Relaxed structures: Ca2TaIr4Si3

In Ca2TaIr4Si3, every Ir atom was replaced by Co or Pt. Each began in the structure of Ca2TaIr4Si3, and the atoms and the lattice relaxed within its symmetry.

Ca2TaIr4Si3 (P-4m2), relaxed in PBEsol (our DFT code):
{"group": "P-4m2", "cell": {"a": 4.074, "c": 10.395}, "sites": [["Ca", "2g", 0, 0.5, 0.2625], ["Ir", "1c", 0.5, 0.5, 0.5], ["Ir", "1d", 0, 0, 0.5], ["Ir", "2g", 0, 0.5, 0.8574], ["Si", "1b", 0.5, 0.5, 0], ["Si", "2g", 0, 0.5, 0.6227], ["Ta", "1a", 0, 0, 0]]}

Ca2TaIr4Si3 (P-4m2), relaxed in MS-B86bl (VASP):
{"group": "P-4m2", "cell": {"a": 4.101, "c": 10.444}, "sites": [["Ca", "2g", 0, 0.5, 0.2628], ["Ir", "1c", 0.5, 0.5, 0.5], ["Ir", "1d", 0, 0, 0.5], ["Ir", "2g", 0, 0.5, 0.8594], ["Si", "1b", 0.5, 0.5, 0], ["Si", "2g", 0, 0.5, 0.6222], ["Ta", "1a", 0, 0, 0]]}

Ca2TaIr4Si3 (P-4m2), relaxed in HSE06 (our DFT code):
{"group": "P-4m2", "cell": {"a": 4.094, "c": 10.385}, "sites": [["Ca", "2g", 0, 0.5, 0.2624], ["Ir", "1c", 0.5, 0.5, 0.5], ["Ir", "1d", 0, 0, 0.5], ["Ir", "2g", 0, 0.5, 0.8584], ["Si", "1b", 0.5, 0.5, 0], ["Si", "2g", 0, 0.5, 0.621], ["Ta", "1a", 0, 0, 0]]}

Ca2TaIr4Si3 (P-4m2), relaxed in rev-vdW-DF2 (CP2K):
{"group": "P-4m2", "cell": {"a": 4.101, "c": 10.469}, "sites": [["Ca", "2g", 0, 0.5, 0.2628], ["Ir", "1c", 0.5, 0.5, 0.5], ["Ir", "1d", 0, 0, 0.5], ["Ir", "2g", 0, 0.5, 0.8581], ["Si", "1b", 0.5, 0.5, 0], ["Si", "2g", 0, 0.5, 0.6232], ["Ta", "1a", 0, 0, 0]]}

Ca2TaCo4Si3 (P-4m2), relaxed in PBEsol (our DFT code):
{"group": "P-4m2", "cell": {"a": 3.886, "c": 9.986}, "sites": [["Ca", "2g", 0, 0.5, 0.263], ["Co", "1c", 0.5, 0.5, 0.5], ["Co", "1d", 0, 0, 0.5], ["Co", "2g", 0, 0.5, 0.8579], ["Si", "1b", 0.5, 0.5, 0], ["Si", "2g", 0, 0.5, 0.6182], ["Ta", "1a", 0, 0, 0]]}

Ca2TaCo4Si3 (P-4m2), relaxed in MS-B86bl (VASP):
{"group": "P-4m2", "cell": {"a": 3.917, "c": 10.098}, "sites": [["Ca", "2g", 0, 0.5, 0.2636], ["Co", "1c", 0.5, 0.5, 0.5], ["Co", "1d", 0, 0, 0.5], ["Co", "2g", 0, 0.5, 0.8603], ["Si", "1b", 0.5, 0.5, 0], ["Si", "2g", 0, 0.5, 0.6171], ["Ta", "1a", 0, 0, 0]]}

Ca2TaCo4Si3 (P-4m2), relaxed in HSE06 (our DFT code):
{"group": "P-4m2", "cell": {"a": 3.914, "c": 9.899}, "sites": [["Ca", "2g", 0, 0.5, 0.2649], ["Co", "1c", 0.5, 0.5, 0.5], ["Co", "1d", 0, 0, 0.5], ["Co", "2g", 0, 0.5, 0.8578], ["Si", "1b", 0.5, 0.5, 0], ["Si", "2g", 0, 0.5, 0.6135], ["Ta", "1a", 0, 0, 0]]}

Ca2TaPt4Si3 (P-4m2), relaxed in PBEsol (our DFT code):
{"group": "P-4m2", "cell": {"a": 4.087, "c": 10.605}, "sites": [["Ca", "2g", 0, 0.5, 0.2624], ["Pt", "1c", 0.5, 0.5, 0.5], ["Pt", "1d", 0, 0, 0.5], ["Pt", "2g", 0, 0.5, 0.8566], ["Si", "1b", 0.5, 0.5, 0], ["Si", "2g", 0, 0.5, 0.6323], ["Ta", "1a", 0, 0, 0]]}

Ca2TaPt4Si3 (P-4m2), relaxed in MS-B86bl (VASP):
{"group": "P-4m2", "cell": {"a": 4.143, "c": 10.517}, "sites": [["Ca", "2g", 0, 0.5, 0.2611], ["Pt", "1c", 0.5, 0.5, 0.5], ["Pt", "1d", 0, 0, 0.5], ["Pt", "2g", 0, 0.5, 0.8588], ["Si", "1b", 0.5, 0.5, 0], ["Si", "2g", 0, 0.5, 0.6303], ["Ta", "1a", 0, 0, 0]]}

Ca2TaPt4Si3 (P-4m2), relaxed in HSE06 (our DFT code):
{"group": "P-4m2", "cell": {"a": 4.078, "c": 10.737}, "sites": [["Ca", "2g", 0, 0.5, 0.2627], ["Pt", "1c", 0.5, 0.5, 0.5], ["Pt", "1d", 0, 0, 0.5], ["Pt", "2g", 0, 0.5, 0.8568], ["Si", "1b", 0.5, 0.5, 0], ["Si", "2g", 0, 0.5, 0.6343], ["Ta", "1a", 0, 0, 0]]}

Ca2TaPt4Si3 (P-4m2), relaxed in rev-vdW-DF2 (CP2K):
{"group": "P-4m2", "cell": {"a": 4.126, "c": 10.647}, "sites": [["Ca", "2g", 0, 0.5, 0.2625], ["Pt", "1c", 0.5, 0.5, 0.5], ["Pt", "1d", 0, 0, 0.5], ["Pt", "2g", 0, 0.5, 0.8573], ["Si", "1b", 0.5, 0.5, 0], ["Si", "2g", 0, 0.5, 0.6326], ["Ta", "1a", 0, 0, 0]]}

Ca2TaCo4Si3 (P-4m2), held on the lattice of Ca2TaIr4Si3, relaxed in r2SCAN (our DFT code):
{"group": "P-4m2", "cell": {"a": 4.1, "c": 10.411}, "sites": [["Ca", "2g", 0, 0.5, 0.2656], ["Co", "1c", 0.5, 0.5, 0.5], ["Co", "1d", 0, 0, 0.5], ["Co", "2g", 0, 0.5, 0.8688], ["Si", "1b", 0.5, 0.5, 0], ["Si", "2g", 0, 0.5, 0.6112], ["Ta", "1a", 0, 0, 0]]}

Ca2TaCo4Si3 (P-4m2), held on the lattice of Ca2TaIr4Si3, relaxed in PBEsol (our DFT code):
{"group": "P-4m2", "cell": {"a": 4.074, "c": 10.395}, "sites": [["Ca", "2g", 0, 0.5, 0.2648], ["Co", "1c", 0.5, 0.5, 0.5], ["Co", "1d", 0, 0, 0.5], ["Co", "2g", 0, 0.5, 0.8675], ["Si", "1b", 0.5, 0.5, 0], ["Si", "2g", 0, 0.5, 0.6125], ["Ta", "1a", 0, 0, 0]]}

Ca2TaCo4Si3 (P-4m2), held on the lattice of Ca2TaIr4Si3, relaxed in MS-B86bl (VASP):
{"group": "P-4m2", "cell": {"a": 4.101, "c": 10.445}, "sites": [["Ca", "2g", 0, 0.5, 0.2649], ["Co", "1c", 0.5, 0.5, 0.5], ["Co", "1d", 0, 0, 0.5], ["Co", "2g", 0, 0.5, 0.8693], ["Si", "1b", 0.5, 0.5, 0], ["Si", "2g", 0, 0.5, 0.6118], ["Ta", "1a", 0, 0, 0]]}

Ca2TaCo4Si3 (P-4m2), held on the lattice of Ca2TaIr4Si3, relaxed in HSE06 (our DFT code):
{"group": "P-4m2", "cell": {"a": 4.094, "c": 10.384}, "sites": [["Ca", "2g", 0, 0.5, 0.2671], ["Co", "1c", 0.5, 0.5, 0.5], ["Co", "1d", 0, 0, 0.5], ["Co", "2g", 0, 0.5, 0.8701], ["Si", "1b", 0.5, 0.5, 0], ["Si", "2g", 0, 0.5, 0.6069], ["Ta", "1a", 0, 0, 0]]}
